Relaxed structures: In4TeSe2S

In In4TeSe2S, every In atom was replaced by Al or Ga. Each began in the structure of In4TeSe2S, and the atoms and the lattice relaxed within its symmetry.

In4TeSe2S (Pm), relaxed in rVV10 (our DFT code):
{"group": "Pm", "cell": {"a": 7.156, "b": 4.15, "c": 8.87, "beta": 105.71}, "sites": [["In", "1a", 0.1004, 0, 0.3307], ["In", "1a", 0.9999, 0, 0.9994], ["In", "1b", 0.5031, 0.5, 0.0034], ["In", "1b", 0.6207, 0.5, 0.3364], ["S", "1a", 0.8222, 0, 0.4641], ["Se", "1a", 0.6167, 0, 0.8519], ["Se", "1b", 0.118, 0.5, 0.8519], ["Te", "1b", 0.3344, 0.5, 0.5084]]}

In4TeSe2S (Pm), relaxed in LDA (VASP):
{"group": "Pm", "cell": {"a": 6.922, "b": 4.014, "c": 8.657, "beta": 105.53}, "sites": [["In", "1a", 0.0004, 0, 0.0015], ["In", "1a", 0.1004, 0, 0.3297], ["In", "1b", 0.5037, 0.5, 0.0041], ["In", "1b", 0.6195, 0.5, 0.3339], ["S", "1a", 0.8214, 0, 0.4641], ["Se", "1a", 0.6166, 0, 0.8509], ["Se", "1b", 0.1183, 0.5, 0.8523], ["Te", "1b", 0.335, 0.5, 0.5097]]}

In4TeSe2S (Pm), relaxed in HSE06+D3(BJ) (our DFT code):
{"group": "Pm", "cell": {"a": 6.933, "b": 4.02, "c": 8.661, "beta": 105.67}, "sites": [["In", "1a", 0.1004, 0, 0.33], ["In", "1a", 0, 0, 0.9998], ["In", "1b", 0.5027, 0.5, 0.0036], ["In", "1b", 0.621, 0.5, 0.3357], ["S", "1a", 0.8227, 0, 0.4653], ["Se", "1a", 0.6163, 0, 0.8518], ["Se", "1b", 0.1171, 0.5, 0.8516], ["Te", "1b", 0.3352, 0.5, 0.5083]]}

Al4TeSe2S (Pm), relaxed in rVV10 (our DFT code):
{"group": "Pm", "cell": {"a": 6.635, "b": 3.85, "c": 8.649, "beta": 104.77}, "sites": [["Al", "1a", 0.0035, 0, 0.0127], ["Al", "1a", 0.092, 0, 0.3207], ["Al", "1b", 0.5079, 0.5, 0.0133], ["Al", "1b", 0.6204, 0.5, 0.3227], ["S", "1a", 0.8117, 0, 0.4385], ["Se", "1a", 0.6255, 0, 0.8738], ["Se", "1b", 0.1269, 0.5, 0.8772], ["Te", "1b", 0.3276, 0.5, 0.4872]]}

Al4TeSe2S (Pm), relaxed in HSE06+D3(BJ) (our DFT code):
{"group": "Pm", "cell": {"a": 6.455, "b": 3.744, "c": 8.443, "beta": 104.74}, "sites": [["Al", "1a", 0.002, 0, 0.0102], ["Al", "1a", 0.0913, 0, 0.3215], ["Al", "1b", 0.5082, 0.5, 0.0116], ["Al", "1b", 0.6223, 0.5, 0.3248], ["S", "1a", 0.8136, 0, 0.4455], ["Se", "1a", 0.6237, 0, 0.8695], ["Se", "1b", 0.1259, 0.5, 0.8739], ["Te", "1b", 0.3285, 0.5, 0.4892]]}

Ga4TeSe2S (Pm), relaxed in rVV10 (our DFT code):
{"group": "Pm", "cell": {"a": 6.693, "b": 3.887, "c": 8.478, "beta": 105.29}, "sites": [["Ga", "1a", 0.0053, 0, 0.0162], ["Ga", "1a", 0.0941, 0, 0.3183], ["Ga", "1b", 0.5081, 0.5, 0.016], ["Ga", "1b", 0.6163, 0.5, 0.3198], ["S", "1a", 0.8142, 0, 0.4417], ["Se", "1a", 0.6247, 0, 0.8718], ["Se", "1b", 0.1252, 0.5, 0.8742], ["Te", "1b", 0.3275, 0.5, 0.4881]]}

Ga4TeSe2S (Pm), relaxed in LDA (VASP):
{"group": "Pm", "cell": {"a": 6.472, "b": 3.757, "c": 8.298, "beta": 105.08}, "sites": [["Ga", "1a", 0.0055, 0, 0.0173], ["Ga", "1a", 0.0934, 0, 0.3164], ["Ga", "1b", 0.5088, 0.5, 0.0175], ["Ga", "1b", 0.6161, 0.5, 0.3182], ["S", "1a", 0.8137, 0, 0.4418], ["Se", "1a", 0.6245, 0, 0.8717], ["Se", "1b", 0.1258, 0.5, 0.8749], ["Te", "1b", 0.3275, 0.5, 0.4883]]}

Ga4TeSe2S (Pm), relaxed in HSE06+D3(BJ) (our DFT code):
{"group": "Pm", "cell": {"a": 6.496, "b": 3.769, "c": 8.259, "beta": 105.27}, "sites": [["Ga", "1a", 0.0045, 0, 0.0146], ["Ga", "1a", 0.0937, 0, 0.3183], ["Ga", "1b", 0.5079, 0.5, 0.0154], ["Ga", "1b", 0.6177, 0.5, 0.321], ["S", "1a", 0.8152, 0, 0.4454], ["Se", "1a", 0.6237, 0, 0.87], ["Se", "1b", 0.1244, 0.5, 0.8723], ["Te", "1b", 0.3284, 0.5, 0.4892]]}
